Relaxed structures: NiNb2S6

One point defect at a time was put into NiNb2S6: Nb vacancy; S interstitial; Ni interstitial. The perfect cell has 27 atoms. Its lattice was held, and the atoms relaxed.

A neutral Nb vacancy in NiNb2S6 (C2/m), 27-atom cell, relaxed in r2SCAN+rVV10:
26
Lattice="5.953 -4.9208 0.1775 5.953 4.9208 0.1775 -4.8574 0 8.6002" pbc="T T T"
Ni 6.053 -1.64 0.225
S 1.947 -0.001 1.054
S 7.9 1.641 1.232
S 7.907 -1.64 1.454
S 4.944 1.704 2.02
S 4.944 4.858 2.02
S 4.879 -1.64 2.066
Nb 0.833 -1.64 2.495
Nb 0.652 1.571 2.462
Nb 6.605 0.069 2.64
S 1.861 0.117 4.018
S 7.814 1.523 4.196
S 5.177 -3.258 4.739
S -0.601 -1.64 4.682
S 5.177 -0.023 4.739
S 6.44 -1.64 5.017
Nb 0.477 0.059 6.27
Nb 6.43 1.581 6.447
S 2.264 -4.809 6.838
S 2.264 1.528 6.838
S 2.225 -1.64 6.882
S -0.648 -1.64 7.697
S -0.724 1.56 7.657
S 5.229 0.08 7.835
Ni 1.175 -4.87 8.717
Ni 1.175 1.589 8.717

A neutral Nb vacancy in NiNb2S6 (C2/m), 27-atom cell, relaxed in rVV10:
26
Lattice="5.9654 -4.9689 0.1704 5.9654 4.9689 0.1704 -4.8813 0 8.7206" pbc="T T T"
Ni 6.074 -1.656 0.23
S 1.969 -0.001 1.067
S 7.935 1.657 1.237
S 7.951 -1.656 1.49
S 4.935 1.723 2.034
S 4.935 4.903 2.034
S 4.874 -1.656 2.093
Nb 0.835 -1.656 2.521
Nb 0.652 1.584 2.496
Nb 6.618 0.072 2.666
S 1.879 0.119 4.069
S 7.845 1.537 4.239
S -0.618 -1.656 4.747
S 5.163 -3.297 4.79
S 5.163 -0.016 4.79
S 6.451 -1.656 5.083
Nb 0.472 0.061 6.354
Nb 6.437 1.595 6.525
S 2.266 -4.877 6.912
S 2.266 1.565 6.912
S 2.24 -1.656 6.983
S -0.77 1.576 7.745
S -0.675 -1.656 7.799
S 5.195 0.08 7.915
Ni 1.158 -4.916 8.821
Ni 1.158 1.603 8.821

A neutral S interstitial in NiNb2S6 (C2/m), 27-atom cell, relaxed in r2SCAN+rVV10:
28
Lattice="5.953 -4.9208 0.1775 5.953 4.9208 0.1775 -4.8574 0 8.6002" pbc="T T T"
Ni 5.96 -4.887 0.201
Ni 5.959 -1.675 0.201
S 1.908 0.01 1.086
S 7.928 1.64 1.236
S 7.861 -1.65 1.264
S -1.038 -0.03 1.948
S 5.015 1.64 2.012
S 4.915 -1.61 2.125
Nb 0.77 -1.661 2.467
Nb 0.671 1.64 2.504
Nb 6.723 0.02 2.644
S 2.887 1.64 3.776
S 1.886 -3.281 4.027
S 1.773 -0.092 4.209
S 1.773 3.372 4.209
S -0.608 -1.618 4.697
S 5.238 -3.281 4.93
S 5.345 -0.022 4.875
Nb 0.36 0.014 6.332
Nb 6.379 1.64 6.439
Nb 6.313 -1.655 6.51
S 2.17 1.64 6.832
S 2.162 -1.64 6.885
S 8.115 0 7.063
S -0.787 -1.666 7.701
S -0.787 1.64 7.744
S 5.166 0.025 7.879
Ni 1.181 1.64 8.74

A neutral S interstitial in NiNb2S6 (C2/m), 27-atom cell, relaxed in rVV10:
28
Lattice="5.9654 -4.9689 0.1704 5.9654 4.9689 0.1704 -4.8813 0 8.7206" pbc="T T T"
Ni 5.971 -4.931 0.197
Ni 5.971 -1.694 0.197
S 1.935 0.008 1.108
S 7.964 1.656 1.245
S 7.9 -1.664 1.278
S -1.056 -0.027 1.979
S 5.007 1.656 2.02
S 4.909 -1.63 2.149
Nb 0.771 -1.68 2.497
Nb 0.676 1.656 2.539
Nb 6.736 0.024 2.668
S 2.912 1.656 3.833
S 1.907 -3.313 4.08
S 1.794 -0.117 4.269
S 1.794 3.43 4.269
S -0.635 -1.636 4.757
S 5.33 -0.02 4.928
S 5.225 -3.313 4.976
Nb 0.343 0.015 6.411
Nb 6.376 1.656 6.516
Nb 6.308 -1.672 6.581
S -3.799 0 6.805
S 2.175 1.656 6.913
S 2.166 -1.656 6.975
S -0.827 -1.679 7.796
S -0.834 1.656 7.83
S 5.138 0.023 7.967
Ni 1.167 1.656 8.845

A neutral Ni interstitial in NiNb2S6 (C2/m), 27-atom cell, spin-polarized, relaxed in r2SCAN+rVV10:
28
Lattice="5.953 -4.9208 0.1775 5.953 4.9208 0.1775 -4.8574 0 8.6002" pbc="T T T"
S 1.899 0.002 1.073
S 7.855 1.64 1.245
S 7.852 -1.642 1.25
S -1.025 -0.006 1.928
S 4.928 -1.634 2.105
S 4.916 1.64 2.146
Nb 0.766 -1.649 2.504
Nb 0.725 1.64 2.509
Nb 6.719 0.009 2.681
S 1.837 -3.281 4.056
S 1.836 0.009 4.103
S 1.836 3.272 4.103
Ni 3.527 1.64 4.469
S 5.218 0.009 4.827
S 5.218 3.272 4.827
S 5.217 -3.281 4.874
Nb 0.336 0.009 6.248
Nb 6.289 -1.649 6.425
Nb 6.33 1.64 6.421
S 2.126 -1.634 6.824
S 2.139 1.64 6.782
S 8.079 -0.006 7.001
S -0.797 -1.642 7.679
S -0.8 1.64 7.684
S 5.156 0.002 7.857
Ni 1.099 -1.64 8.765
Ni 1.099 1.64 8.765
Ni 7.052 0 8.942
